Cubic Ti6GaPb from first principles

Ti6GaPb was built from V6GaPb (Pm-3; itself made from V3Ga by substitution) by replacing V by Ta, then replacing Ta by Ti.

GPAW relaxed the cell in PBE, with GPAW's PBE PAW data sets, plane waves to 550 eV, Gaussian smearing of 0.1 eV. A copy was also relaxed with the machine-learned potential MACE-MPA-0.

Computing times, on virtual CPUs of a shared server
Method | k-points | One run
PBE (GPAW) | 7×7×7 | 4 min on 2 CPUs
MACE-MPA-0 | n/a | under 1 s on 1 CPU
One run is the wall time to compute the 8-atom cell from scratch, at fixed geometry with those k-points, plus any analysis of its bands, orbitals and charges, which differs between methods.

The density of states is a broadened average over interpolated bands, and can be 20% or more from the value at the Fermi level itself. The spins were started parallel, and another order may lie lower.

Formation energy (eV/atom): PBE gives −0.173, MACE-MPA-0 gives −0.174
Spin moment per atom (μB): PBE gives 0.07
Volume per atom (Å³): PBE gives 17.50, MACE-MPA-0 gives 17.37
Bulk modulus (GPa): MACE-MPA-0 gives 105
Density of states at E_F (states/eV per atom): PBE gives 1.42

It has no band gap in PBE, and the states at the Fermi level are mainly Ti d.

At 0 K, MACE-MPA-0 finds no imaginary vibration in a supercell of 64 atoms.

The crystal is cubic (Pm-3). Its primitive cell in extended XYZ format, in Å:
8
Lattice="5.1921 0 0 0 5.1921 0 0 0 5.1921" pbc="T T T"
Ti 2.596 1.266 0
Ti 2.596 3.927 0
Ti 1.266 0 2.596
Ti 3.927 0 2.596
Ti 0 2.596 1.266
Ti 0 2.596 3.927
Ga 0 0 0
Pb 2.596 2.596 2.596